Relaxed structures: FeIn3

In FeIn3, every In atom was replaced by Al, Ga or Tl. Each began in the structure of FeIn3, and the atoms and the lattice relaxed within its symmetry.

FeIn3 (P42/mnm), relaxed in BEEF-vdW (VASP):
{"group": "P4_2/mnm", "cell": {"a": 6.948, "c": 7.276}, "sites": [["Fe", "4f", 0.153, 0.153, 0], ["In", "4c", 0, 0.5, 0], ["In", "8j", 0.156, 0.844, 0.239]]}

FeIn3 (P42/mnm), relaxed in r2SCAN+rVV10 (our DFT code):
{"group": "P4_2/mnm", "cell": {"a": 6.792, "c": 7.114}, "sites": [["Fe", "4f", 0.1531, 0.1531, 0], ["In", "4c", 0, 0.5, 0], ["In", "8j", 0.1557, 0.8443, 0.2388]]}

FeAl3 (P42/mnm), relaxed in BEEF-vdW (VASP):
{"group": "P4_2/mnm", "cell": {"a": 6.286, "c": 6.321}, "sites": [["Al", "4c", 0, 0.5, 0], ["Al", "8j", 0.1559, 0.8441, 0.2379], ["Fe", "4f", 0.1543, 0.1543, 0]]}

FeAl3 (P42/mnm), relaxed in r2SCAN+rVV10 (our DFT code):
{"group": "P4_2/mnm", "cell": {"a": 6.233, "c": 6.249}, "sites": [["Al", "4c", 0, 0.5, 0], ["Al", "8j", 0.1559, 0.8441, 0.2375], ["Fe", "4f", 0.1543, 0.1543, 0]]}

FeGa3 (P42/mnm), relaxed in BEEF-vdW (VASP):
{"group": "P4_2/mnm", "cell": {"a": 6.292, "c": 6.593}, "sites": [["Fe", "4f", 0.1564, 0.1564, 0], ["Ga", "4c", 0, 0.5, 0], ["Ga", "8j", 0.1559, 0.8441, 0.2368]]}

FeTl3 (P42/mnm), spin-polarized, relaxed in BEEF-vdW (VASP):
{"group": "P4_2/mnm", "cell": {"a": 7.264, "c": 8.131}, "sites": [["Fe", "4f", 0.119, 0.119, 0], ["Tl", "4c", 0, 0.5, 0], ["Tl", "8j", 0.1702, 0.8298, 0.2501]]}

FeTl3 (P42/mnm), spin-polarized, relaxed in r2SCAN+rVV10 (our DFT code):
{"group": "P4_2/mnm", "cell": {"a": 7.009, "c": 7.918}, "sites": [["Fe", "4f", 0.1228, 0.1228, 0], ["Tl", "4c", 0, 0.5, 0], ["Tl", "8j", 0.1713, 0.8287, 0.2493]]}

FeAl3 (P42/mnm), held on the lattice of FeIn3, relaxed in r2SCAN (our DFT code):
{"group": "P4_2/mnm", "cell": {"a": 6.819, "c": 7.16}, "sites": [["Al", "4c", 0, 0.5, 0], ["Al", "8j", 0.1532, 0.8468, 0.2249], ["Fe", "4f", 0.1585, 0.1585, 0]]}

FeAl3 (P42/mnm), held on the lattice of FeIn3, relaxed in PBEsol (our DFT code):
{"group": "P4_2/mnm", "cell": {"a": 6.779, "c": 7.104}, "sites": [["Al", "4c", 0, 0.5, 0], ["Al", "8j", 0.1546, 0.8454, 0.2277], ["Fe", "4f", 0.1581, 0.1581, 0]]}

FeAl3 (P42/mnm), held on the lattice of FeIn3, relaxed in BEEF-vdW (VASP):
{"group": "P4_2/mnm", "cell": {"a": 6.948, "c": 7.277}, "sites": [["Al", "4c", 0, 0.5, 0], ["Al", "8j", 0.1532, 0.8468, 0.225], ["Fe", "4f", 0.1589, 0.1589, 0]]}

FeAl3 (P42/mnm), held on the lattice of FeIn3, relaxed in r2SCAN+rVV10 (our DFT code):
{"group": "P4_2/mnm", "cell": {"a": 6.792, "c": 7.115}, "sites": [["Al", "4c", 0, 0.5, 0], ["Al", "8j", 0.1536, 0.8464, 0.2261], ["Fe", "4f", 0.1584, 0.1584, 0]]}
